Computed properties of Lu2ZnPtO6 (C2/m)

This crystal was modelled from La2ZnPtO6 (C2/m) by replacing La by Lu.

How was it computed?
Structure relaxed by HSE06 in the program VASP. Also run on that structure: MS2 (GPAW). Relaxed separately: r2SCAN (VASP) and the machine-learned potential MACE-MPA-0.

Computing times, on virtual CPUs of a shared Intel Xeon server
Method | k-points | One run
HSE06 (VASP) | 3×3×3 | not given
r2SCAN (VASP) | 6×6×6 | not given
MS2 (GPAW) | 6×6×6 | 14 min on 6 CPUs
TASK (GPAW) | 6×6×6 | 9.3 min on 4 CPUs
HSE12s (VASP) | 3×3×3 | not given
MACE-MPA-0 | n/a | under 1 s on 1 CPU
One run is the wall time to compute the 10-atom cell from scratch, at fixed geometry with those k-points, plus any analysis of its bands, orbitals and charges, which differs between methods. Semilocal runs correct the energies, forces and stresses of HSE06 (VASP) for a coarse k-mesh, and a single run's time leaves them out.

A machine-learned potential finds that this structure, once disturbed, distorts and gains at least 35 meV per atom. Spin-orbit coupling is left out of the properties listed below, though the crystal holds Pt. The HSE06 k-mesh is coarse, which can put its gap about 0.05 eV off.

Where are the atoms?
The crystal is monoclinic (C2/m). Its primitive cell in fractional coordinates:
a, b, c = 5.592, 5.592, 5.337 Å; α, β, γ = 118.82°, 118.82°, 57.67°
O 0.2653 0.2653 0.1352
O 0.7347 0.7347 0.8648
O 0.8278 0.3322 0.332
O 0.1722 0.6678 0.668
O 0.6678 0.1722 0.668
O 0.3322 0.8278 0.332
Zn 0 0 0
Lu 0.251 0.251 0.7154
Lu 0.749 0.749 0.2846
Pt 0.5 0.5 0.5

Lu has 5 O at 2.17 to 2.25 Å; Zn has 6 O at 2.02 to 2.28 Å; Pt has 6 O at 1.99 to 2.04 Å.

What does the calculation predict?
Method | Band gap (eV) | Formation energy (eV/atom) | Volume per atom (Å³) | Harmonic-mean hole mass (m_e)
HSE06 | 3.57 | −2.254 | 11.78 | 1.61
r2SCAN | 2.15 | −2.395 | 11.73 | 1.60
MACE-MPA-0 | n/a | −2.338 | 12.05 | n/a
MS2 | 2.19 | n/a | n/a | n/a

What is known of its stability?
At 0 K, MACE-MPA-0 finds it unstable against strain.